Relaxed structures: PdNiSi2

Films of PdNiSi2 with (110) faces were cut to different thicknesses. Each has the bulk's composition, and bare surfaces. Indices refer to the conventional cell of the ordered crystal (Pmm2). On the tetragonal axes of the simpler crystal in which Ni and Pd aren't told apart, (110) is of the type {110}. The in-plane lattice was held at the bulk's, and all atoms relaxed.

The (110) surface of PdNiSi2 (Pmm2), 11.4 Å film, relaxed in r2SCAN (VASP):
20
Lattice="4.5834 0 0 0 4.888 0 0 0 22.1108" pbc="T T F"
Si 2.196 0.748 6.395
Pd 4.487 1.666 6.483
Si 4.488 4.081 6.505
Ni 2.195 3.295 6.583
Si 4.484 0.712 8.71
Si 2.192 4.097 8.722
Pd 2.192 1.659 8.811
Ni 4.483 3.3 8.808
Si 2.184 0.686 11.055
Pd 4.476 1.676 11.055
Ni 2.184 3.3 11.055
Si 4.476 4.103 11.055
Pd 2.176 1.659 13.299
Ni 4.469 3.3 13.303
Si 4.468 0.712 13.401
Si 2.177 4.097 13.389
Ni 2.174 3.295 15.528
Pd 4.465 1.666 15.628
Si 4.465 4.081 15.606
Si 2.173 0.748 15.716

The (110) surface of PdNiSi2 (Pmm2), 11.4 Å film, relaxed in PBEsol (VASP):
20
Lattice="4.5558 0 0 0 4.894 0 0 0 22.1108" pbc="T T F"
Si 2.177 0.754 6.422
Pd 4.454 1.673 6.514
Si 4.455 4.083 6.522
Ni 2.176 3.292 6.603
Si 4.453 0.717 8.729
Si 2.175 4.1 8.74
Pd 2.175 1.666 8.821
Ni 4.452 3.298 8.818
Si 2.171 0.691 11.055
Pd 4.449 1.682 11.055
Ni 2.171 3.297 11.055
Si 4.449 4.105 11.055
Pd 2.168 1.666 13.289
Ni 4.446 3.298 13.293
Si 4.446 0.717 13.382
Si 2.168 4.1 13.371
Ni 2.166 3.292 15.508
Pd 4.444 1.673 15.597
Si 4.444 4.083 15.589
Si 2.166 0.754 15.689
